Relaxed structures: MnV2S6

Sheets with different numbers of layers were taken from layered MnV2S6, stacked as in the bulk. Each sheet stands free in vacuum, and its atoms and in-plane lattice relaxed.

A sheet of MnV2S6 (C2/m), 1 layer, spin-polarized, relaxed in rVV10 (doubtful):
9
Lattice="3.2252 0 0 -1.6126 8.3384 0 0 0 15.996" pbc="T T F"
S 0 1.812 6.514
S 0 7.499 6.522
S 1.613 4.637 6.601
Mn 0 0 7.998
V 1.613 2.611 8.033
V 0 5.727 7.963
S 0 3.702 9.395
S 1.613 0.84 9.474
S 1.613 6.527 9.482

A sheet of MnV2S6 (C2/m), 2 layers, spin-polarized, relaxed in rVV10 (doubtful):
18
Lattice="3.2229 0 0 -1.6114 8.3394 0 0 0 21.9271" pbc="T T F"
S 0 1.818 6.482
S 0 7.521 6.492
S 1.611 4.648 6.607
V 0 5.783 7.947
Mn 0 0.013 7.981
V 1.611 2.573 8.013
S 0 3.706 9.344
S 1.611 0.838 9.469
S 1.611 6.543 9.468
S 1.611 2.935 12.458
S 0 5.569 12.459
S 0 0.067 12.583
V 1.611 1.2 13.914
Mn 0 3.76 13.946
V 1.611 6.329 13.98
S 0 7.464 15.32
S 0 1.955 15.445
S 1.611 4.591 15.435
